Tetragonal HgPbBi2 from first principles

This crystal was modelled from ZnSnBi2 (P4/mmm; itself made from TlBi by substitution) by replacing Sn by Pb, then replacing Zn by Hg.

PBEsol: plane-wave DFT (GPAW), gave the structure
PET-OMat-S: machine-learned potential, relaxed for itself

Computing times, on virtual CPUs of a shared server
Method | k-points | One run
PBEsol (GPAW) | 10×10×6 | 2.6 min on 2 CPUs
LAK (VASP) | 10×10×6 | not given
PET-OMat-S | n/a | under 1 s on 1 CPU
One run is the wall time to compute the 4-atom cell from scratch, at fixed geometry with those k-points, plus any analysis of its bands, orbitals and charges, which differs between methods.

A machine-learned potential finds that this structure, once disturbed, distorts and gains at least 41 meV per atom. The density of states is a broadened average over interpolated bands, and can be 20% or more from the value at the Fermi level itself. The Fermi velocity is from interpolated bands, which at times puts it 10 to 20% too low.

Property | PBEsol | PET-OMat-S
Formation energy (eV/atom) | 0.040 | 0.104
Volume per atom (Å³) | 28.49 | 30.27
Density of states at E_F (states/eV per atom) | 0.53 | n/a
Mean Fermi velocity (10⁵ m/s) | 9.8 | n/a

It has no band gap in PBEsol.

At 0 K, PET-OMat-S finds almost no stiffness against one strain. In PBEsol it is unstable against its elements.

The crystal is tetragonal (P4/mmm). Its primitive cell in fractional coordinates:
a, b, c = 4.054, 4.054, 6.934 Å; α, β, γ = 90°, 90°, 90°
Hg 0 0 0.5
Pb 0 0 0
Bi 0.5 0.5 0.2645
Bi 0.5 0.5 0.7355